HfZrRe2Si2 (Amm2)

The starting structure is that of HfReSi (P-62m), with half of the Hf replaced by Zr in one ordered arrangement.

Method
Structure relaxed by PBE in the program VASP. Relaxed separately: the machine-learned potential PET-OMAD-S.

Computing times, on virtual CPUs of a shared server
Method | k-points | One run
PBE (VASP) | 5×5×5 | 3.5 min on 4 CPUs
PET-OMAD-S | n/a | under 1 s on 1 CPU
One run is the wall time to compute the 18-atom cell from scratch, at fixed geometry with those k-points, plus any analysis of its bands, orbitals and charges, which differs between methods.

The density of states is a broadened average over interpolated bands, and can be 20% or more from the value at the Fermi level itself. The k-mesh alone can make changes of about 3% in the density of states, so its trend here is hardly resolved.

Structure
The crystal is orthorhombic (Amm2). Its primitive cell in POSCAR format:
HfZrRe2Si2
1.0
6.8355 0 0
0 -3.49 6.045
0 -3.49 -6.045
Si Zr Hf Re
6 3 3 6
Direct
0.2493 0.6667 0.3333
0.2493 0.3333 0.6667
0 0.0005 0.0005
0.7507 0.6667 0.3333
0.7507 0.3333 0.6667
0.5 0.9995 0.9995
0 0.596 0.596
0.5 0.4043 0
0.5 0 0.4043
0 0.4034 0
0 0 0.4034
0.5 0.5962 0.5962
0.2491 0.7446 0
0.2499 0.2554 0.2554
0.2491 0 0.7446
0.7509 0.7446 0
0.7501 0.2554 0.2554
0.7509 0 0.7446

Properties
Property | PBE | PET-OMAD-S
Formation energy (eV/atom) | −0.776 | −0.814
Volume per atom (Å³) | 16.02 | 15.61
Bulk modulus (GPa) | n/a | 211
Density of states within 0.4 eV of E_F (states/eV per atom) | 0.26 | n/a

It has no band gap in PBE, and the states at the Fermi level are mainly Re d.

Stability
At 0 K, PET-OMAD-S finds no imaginary vibration at the zone centre.